Crystal record: Pb4GeSe3Te2 (Cm)

Pb4GeSe3Te2 was modelled from Pb4SnSe3Te2 (R3m; itself made from Pb4SnSe5 by substitution) by replacing Sn by Ge.

How was it computed?
PBE: plane-wave DFT (our DFT code), gave the structure
HSE06: hybrid DFT (VASP), at the PBE geometry
PET-OMAD-S: machine-learned potential, relaxed for itself

Computing times, on virtual CPUs of a shared Intel Xeon (Granite Rapids) server
Method | k-points | One run
PBE (our DFT code) | 6×6×1 | 2.6 min on 1 CPU
r2SCAN (VASP) | 6×6×1 | not given
HSE06 (VASP) | 4×4×1 | not given
PET-OMAD-S | n/a | under 1 s on 1 CPU
One run is the wall time to compute the 10-atom cell from scratch, at fixed geometry with those k-points, plus any analysis of its bands, orbitals and charges, which differs between methods.

The HSE06 k-mesh misses a band edge, which was reached by a step of 0.37 eV along the PBE bands. Spin-orbit coupling is left out of the properties listed below, though the crystal holds Pb and Te.

Where are the atoms?
Monoclinic, Cm (No. 8), with a = 7.890 Å, b = 4.405 Å, c = 18.162 Å, β = 97.6°
Se 2a (0.679, 0, 0.0879), 2a (0.075, 0, 0.2853), 2a (0.293, 0, 0.9196)
Ge 2a (0.057, 0, 0.0054)
Te 2a (0.480, 0, 0.4927), 2a (0.890, 0, 0.7120)
Pb 2a (0.619, 0, 0.8239), 2a (0.201, 0, 0.6033), 2a (0.795, 0, 0.3830), 2a (0.411, 0, 0.1869)

What is known of its stability?
The polar vibrations of monochalcogenides of Ge, Sn or Pb are sensitive to the pseudopotential, the basis and, with a narrow gap or none, the k-mesh. Under one functional, two programs can differ on them by tens of cm⁻¹, and even on whether the cell is stable, so a difference between methods needn't come from the functional. At 0 K, PBE finds no imaginary vibration at the zone centre, though PET-OMAD-S finds almost no stiffness against one strain.

What does the calculation predict?
Property | Method and value
Band gap (eV) | PBE gives 0.48, HSE06 gives 0.77
Formation energy (eV/atom) | PBE gives −0.412, PET-OMAD-S gives −0.385
Volume per atom (Å³) | PBE gives 31.28, PET-OMAD-S gives 29.13
Bulk modulus (GPa) | PBE gives 31
Harmonic-mean electron mass (m_e) | PBE gives 0.180

In PBE the gap is direct; the valence edge is mainly Te p, Se p and Pb s; the conduction edge is mainly Ge p and Pb p. The tight-binding model GFN1-xTB has no result, as it failed a test of convergence.